Relaxed structures: Hf3TiS4Se4

One point defect at a time was put into Hf3TiS4Se4: Se vacancy (next to 3 Hf); Ti interstitial; O interstitial. The perfect cell has 36 atoms. Its lattice was held, and the atoms relaxed.

Hf3TiS4Se4 (P-3m1), relaxed in r2SCAN+D3(BJ):
{"group": "P-3m1", "cell": {"a": 3.641, "c": 24.029}, "sites": [["Hf", "1a", 0, 0, 0], ["Hf", "2c", 0, 0, 0.253], ["S", "2d", "1/3", "2/3", 0.3125], ["S", "2d", "1/3", "2/3", 0.8066], ["Se", "2d", "1/3", "2/3", 0.0667], ["Se", "2d", "1/3", "2/3", 0.5615], ["Ti", "1b", 0, 0, 0.5]]}

Hf3TiS4Se4 (P-3m1), relaxed in rVV10:
{"group": "P-3m1", "cell": {"a": 3.679, "c": 24.037}, "sites": [["Hf", "1a", 0, 0, 0], ["Hf", "2c", 0, 0, 0.2527], ["S", "2d", "1/3", "2/3", 0.1923], ["S", "2d", "1/3", "2/3", 0.687], ["Se", "2d", "1/3", "2/3", 0.4372], ["Se", "2d", "1/3", "2/3", 0.9319], ["Ti", "1b", 0, 0, 0.5]]}

A neutral Se vacancy (next to 3 Hf) in Hf3TiS4Se4 (P-3m1), 36-atom cell, relaxed in r2SCAN+D3(BJ):
{"group": "P31m", "cell": {"a": 6.307, "c": 24.029}, "sites": [["Hf", "3c", 0, 0.6233, 0.9968], ["Hf", "3c", 0, 0.6664, 0.7468], ["Hf", "3c", 0, 0.6666, 0.2534], ["S", "1a", 0, 0, 0.3127], ["S", "1a", 0, 0, 0.8066], ["S", "2b", "1/3", "2/3", 0.3127], ["S", "2b", "1/3", "2/3", 0.8069], ["S", "3c", 0, 0.3329, 0.1934], ["S", "3c", 0, 0.3333, 0.6876], ["Se", "1a", 0, 0, 0.5618], ["Se", "2b", "1/3", "2/3", 0.0688], ["Se", "2b", "1/3", "2/3", 0.5618], ["Se", "3c", 0, 0.3097, 0.9331], ["Se", "3c", 0, 0.3333, 0.4387], ["Ti", "3c", 0, 0.6667, 0.5003]]}

A neutral Se vacancy (next to 3 Hf) in Hf3TiS4Se4 (P-3m1), 36-atom cell, relaxed in rVV10:
{"group": "P31m", "cell": {"a": 6.372, "c": 24.037}, "sites": [["Hf", "3c", 0, 0.6238, 0.9972], ["Hf", "3c", 0, 0.6663, 0.7473], ["Hf", "3c", 0, 0.6666, 0.2529], ["S", "1a", 0, 0, 0.313], ["S", "1a", 0, 0, 0.8079], ["S", "2b", "1/3", "2/3", 0.313], ["S", "2b", "1/3", "2/3", 0.8083], ["S", "3c", 0, 0.3327, 0.1921], ["S", "3c", 0, 0.3333, 0.6872], ["Se", "1a", 0, 0, 0.563], ["Se", "2b", "1/3", "2/3", 0.0706], ["Se", "2b", "1/3", "2/3", 0.563], ["Se", "3c", 0, 0.3105, 0.932], ["Se", "3c", 0, 0.3333, 0.4373], ["Ti", "3c", 0, 0.6667, 0.5001]]}

A neutral Ti interstitial in Hf3TiS4Se4 (P-3m1), 36-atom cell, relaxed in r2SCAN+D3(BJ):
{"group": "P31m", "cell": {"a": 6.307, "c": 24.029}, "sites": [["Hf", "1a", 0, 0, 0.0028], ["Hf", "1a", 0, 0, 0.2558], ["Hf", "1a", 0, 0, 0.6302], ["Hf", "2b", "1/3", "2/3", 0.0028], ["Hf", "2b", "1/3", "2/3", 0.2559], ["Hf", "2b", "1/3", "2/3", 0.7548], ["S", "3c", 0, 0.3268, 0.8099], ["S", "3c", 0, 0.3333, 0.3155], ["S", "3c", 0, 0.6666, 0.1963], ["S", "3c", 0, 0.6682, 0.6912], ["Se", "3c", 0, 0.3334, 0.0695], ["Se", "3c", 0, 0.3431, 0.5662], ["Se", "3c", 0, 0.6667, 0.9361], ["Se", "3c", 0, 0.6676, 0.4411], ["Ti", "1a", 0, 0, 0.5044], ["Ti", "1a", 0, 0, 0.7508], ["Ti", "2b", "1/3", "2/3", 0.4996]]}

A neutral Ti interstitial in Hf3TiS4Se4 (P-3m1), 36-atom cell, relaxed in rVV10:
{"group": "P31m", "cell": {"a": 6.372, "c": 24.037}, "sites": [["Hf", "1a", 0, 0, 0.0035], ["Hf", "1a", 0, 0, 0.255], ["Hf", "1a", 0, 0, 0.6302], ["Hf", "2b", "1/3", "2/3", 0.0035], ["Hf", "2b", "1/3", "2/3", 0.2551], ["Hf", "2b", "1/3", "2/3", 0.7563], ["S", "3c", 0, 0.3267, 0.8123], ["S", "3c", 0, 0.3333, 0.3155], ["S", "3c", 0, 0.6666, 0.1947], ["S", "3c", 0, 0.6682, 0.692], ["Se", "3c", 0, 0.3334, 0.0715], ["Se", "3c", 0, 0.3448, 0.5659], ["Se", "3c", 0, 0.6667, 0.9354], ["Se", "3c", 0, 0.6682, 0.4384], ["Ti", "1a", 0, 0, 0.5035], ["Ti", "1a", 0, 0, 0.753], ["Ti", "2b", "1/3", "2/3", 0.4977]]}

A neutral O interstitial in Hf3TiS4Se4 (P-3m1), 36-atom cell, relaxed in r2SCAN+D3(BJ):
37
Lattice="0 6.3069 0 -5.4619 -3.1534 0 0 0 24.0291" pbc="T T T"
Hf -1.828 2.588 0.211
Hf -3.392 -0.354 0.36
Se -5.372 -1.405 1.718
Se -3.746 1.841 1.781
Se -1.669 4.743 1.814
S -5.366 0.943 4.727
S -1.727 0.945 4.715
S -3.548 4.098 4.722
Hf -3.544 -0.104 6.148
Hf -1.726 3.048 6.148
Hf -5.367 3.05 6.148
S -5.367 -1.152 7.573
S -3.546 2.002 7.574
S -1.725 5.154 7.573
Se -3.522 -1.995 10.472
Se -5.343 1.158 10.472
Se -1.701 1.159 10.472
Ti -5.342 -3.042 11.941
Ti -3.521 0.112 11.942
Ti -1.7 3.265 11.942
Se -5.341 -0.935 13.413
Se -1.7 -0.935 13.413
Se -3.52 2.218 13.413
S -3.494 -1.762 16.317
S -5.317 1.388 16.318
S -1.676 1.393 16.316
Hf -5.316 -2.811 17.737
Hf -3.496 0.342 17.74
Hf -1.675 3.494 17.742
S -5.314 -0.716 19.173
S -1.678 -0.697 19.167
S -3.492 2.451 19.166
Se -1.113 4.022 22.128
Se -4.215 1.037 22.228
Se -3.822 -2.17 22.599
O -1.733 0.67 23.585
Hf -0.029 5.849 23.994

A neutral O interstitial in Hf3TiS4Se4 (P-3m1), 36-atom cell, relaxed in rVV10:
37
Lattice="0 6.3723 0 -5.5186 -3.1862 0 0 0 24.0367" pbc="T T T"
Hf -1.815 2.62 0.231
Hf -3.414 -0.358 0.351
Se -5.406 -1.416 1.763
Se -3.775 1.862 1.805
Se -1.684 4.802 1.851
S -5.417 0.953 4.706
S -1.741 0.955 4.692
S -3.581 4.141 4.7
Hf -3.577 -0.105 6.144
Hf -5.419 3.082 6.147
Hf -1.741 3.079 6.145
S -5.419 -1.163 7.588
S -3.579 2.022 7.589
S -1.739 5.208 7.588
Se -3.561 -2.02 10.446
Se -5.401 1.166 10.446
Se -1.722 1.166 10.446
Ti -5.4 -3.077 11.947
Ti -3.56 0.109 11.947
Ti -1.721 3.295 11.947
Se -5.399 -0.949 13.449
Se -1.72 -0.949 13.449
Se -3.56 2.238 13.449
S -3.535 -1.787 16.31
S -5.377 1.396 16.312
S -1.698 1.4 16.309
Hf -5.376 -2.848 17.75
Hf -3.538 0.336 17.753
Hf -1.697 3.522 17.753
S -5.374 -0.733 19.205
S -1.7 -0.709 19.198
S -3.531 2.47 19.195
Se -1.155 4.066 22.109
Se -4.255 1.077 22.202
Se -3.907 -2.153 22.538
O -1.74 0.685 23.582
Hf -0.016 5.914 23.997
